Relaxed structures: Ni2Ga

In Ni2Ga, every Ga atom was replaced by Ge or In. Each began in the structure of Ni2Ga, and the atoms and the lattice relaxed within its symmetry.

Ni2Ga (P63/mmc), unstable to distortion according to a learned potential, relaxed in revPBE (GPAW):
{"group": "P6_3/mmc", "cell": {"a": 4.079, "c": 5.066}, "sites": [["Ga", "2c", "1/3", "2/3", 0.25], ["Ni", "2a", 0, 0, 0], ["Ni", "2d", "1/3", "2/3", 0.75]]}

Ni2Ga (P63/mmc), unstable to distortion according to a learned potential, relaxed in LDA (CP2K):
{"group": "P6_3/mmc", "cell": {"a": 3.954, "c": 4.9}, "sites": [["Ga", "2c", "1/3", "2/3", 0.25], ["Ni", "2a", 0, 0, 0], ["Ni", "2d", "1/3", "2/3", 0.75]]}

Ni2Ge (P63/mmc), relaxed in revPBE (GPAW):
{"group": "P6_3/mmc", "cell": {"a": 4.049, "c": 5.126}, "sites": [["Ge", "2c", "1/3", "2/3", 0.25], ["Ni", "2a", 0, 0, 0], ["Ni", "2d", "1/3", "2/3", 0.75]]}

Ni2In (P63/mmc), unstable to distortion according to a learned potential, relaxed in revPBE (GPAW):
{"group": "P6_3/mmc", "cell": {"a": 4.34, "c": 5.285}, "sites": [["In", "2c", "1/3", "2/3", 0.25], ["Ni", "2a", 0, 0, 0], ["Ni", "2d", "1/3", "2/3", 0.75]]}
